Tetragonal Cs2Ag2SeTe from first principles

Cs2Ag2SeTe was derived from K2Na2SeTe (P4mm) by replacing K by Rb, then replacing Rb by Cs, then replacing Na by Ag.

The geometry is from r2SCAN (our DFT code, 500 eV cutoff) under symmetry constraints. Single-point runs followed with the hybrid HSE06 (our DFT code). Values from PBEsol (VASP) and the machine-learned potential SevenNet-0 follow a separate relaxation.

Computing times, on virtual CPUs of a shared AMD EPYC server
Method | k-points | One run
r2SCAN (our DFT code) | 5×5×3 | 32 s on 1 CPU
PBEsol (VASP) | 5×5×3 | not given
mBJ (VASP) | 5×5×3 | not given
HLE17 (VASP) | 5×5×3 | not given
SCAN0 (VASP) | 3×3×2 | not given
HSE06 (our DFT code) | 3×3×2 | 39 s on 1 CPU
SevenNet-0 | n/a | under 1 s on 1 CPU
One run is the wall time to compute the 6-atom cell from scratch, at fixed geometry with those k-points, plus any analysis of its bands, orbitals and charges, which differs between methods.

Spin-orbit coupling is left out of the properties listed below, though the crystal holds Te.

The crystal is tetragonal (P4mm). Its primitive cell in POSCAR format:
Cs2Ag2SeTe
1.0
4.8863 0 0
0 4.8863 0
0 0 8.3842
Ag Cs Se Te
2 2 1 1
Direct
0.5 0 0.6651
0 0.5 0.6651
0 0 0.9871
0.5 0.5 0.31
0.5 0.5 0.8449
0 0 0.479

At 0 K, r2SCAN finds a vibration that is very soft or unstable, though local-orbital vdW-DF in the program SIESTA finds no imaginary vibration at the zone centre.

Band gap (eV): r2SCAN gives 1.31, HSE06 gives 1.67, PBEsol gives 0.76
Formation energy (eV/atom): r2SCAN gives −0.756, PBEsol gives −0.614, SevenNet-0 gives −0.667
Volume per atom (Å³): r2SCAN gives 33.36, PBEsol gives 31.52, SevenNet-0 gives 34.64
Bulk modulus (GPa): SevenNet-0 gives 22
Harmonic-mean electron mass (m_e): r2SCAN gives 0.208, PBEsol gives 0.161
Harmonic-mean hole mass (m_e): r2SCAN gives 0.64, PBEsol gives 0.52

In r2SCAN the gap is indirect; the valence edge is mainly Te p and Se p; the conduction edge is mainly Cs s. SCAN0 typically makes a semiconductor's gap 0.7 eV too wide. The hybrid SCAN0 in the program VASP disagrees on the band gap, giving 2.52 eV.